Relaxed structures: PbZnTe2

In PbZnTe2, every Zn atom was replaced by Cd or Hg. Each began in the structure of PbZnTe2, and the atoms and the lattice relaxed within its symmetry.

PbZnTe2 (C2/m), unstable to distortion according to a learned potential, relaxed in PBEsol (VASP):
{"group": "C2/m", "cell": {"a": 7.135, "b": 13.963, "c": 7.389, "beta": 103.48}, "sites": [["Pb", "2d", 0, 0.5, 0.5], ["Pb", "4g", 0, 0.3427, 0], ["Te", "4i", 0.2283, 0, 0.7775], ["Te", "8j", 0.2177, 0.1619, 0.2791], ["Zn", "2a", 0, 0, 0], ["Zn", "4h", 0, 0.2375, 0.5]]}

PbCdTe2 (C2/m), unstable to distortion according to a learned potential, relaxed in r2SCAN (VASP):
{"group": "C2/m", "cell": {"a": 7.704, "b": 13.427, "c": 7.686, "beta": 108.52}, "sites": [["Cd", "2a", 0, 0, 0], ["Cd", "4h", 0, 0.1718, 0.5], ["Pb", "2d", 0, 0.5, 0.5], ["Pb", "4g", 0, 0.3379, 0], ["Te", "4i", 0.2195, 0, 0.7429], ["Te", "8j", 0.2412, 0.1686, 0.2582]]}

PbCdTe2 (C2/m), unstable to distortion according to a learned potential, relaxed in PBEsol (VASP):
{"group": "C2/m", "cell": {"a": 7.601, "b": 13.217, "c": 7.59, "beta": 108.77}, "sites": [["Cd", "2a", 0, 0, 0], ["Cd", "4h", 0, 0.174, 0.5], ["Pb", "2d", 0, 0.5, 0.5], ["Pb", "4g", 0, 0.3401, 0], ["Te", "4i", 0.2177, 0, 0.7393], ["Te", "8j", 0.2399, 0.1684, 0.2567]]}

PbCdTe2 (C2/m), held on the lattice of PbZnTe2, relaxed in r2SCAN (VASP):
{"group": "C2/m", "cell": {"a": 7.136, "b": 14.336, "c": 7.687, "beta": 100.5}, "sites": [["Cd", "2a", 0, 0, 0], ["Cd", "4h", 0, 0.2366, 0.5], ["Pb", "2d", 0, 0.5, 0.5], ["Pb", "4g", 0, 0.3387, 0], ["Te", "4i", 0.2342, 0.5, 0.2082], ["Te", "8j", 0.2182, 0.1522, 0.2743]]}

PbCdTe2 (C2/m), held on the lattice of PbZnTe2, relaxed in PBEsol (VASP):
{"group": "C2/m", "cell": {"a": 7.137, "b": 13.956, "c": 7.384, "beta": 103.66}, "sites": [["Cd", "2a", 0, 0, 0], ["Cd", "4h", 0, 0.218, 0.5], ["Pb", "2d", 0, 0.5, 0.5], ["Pb", "4g", 0, 0.3432, 0], ["Te", "4i", 0.2385, 0, 0.7616], ["Te", "8j", 0.2216, 0.1582, 0.2603]]}
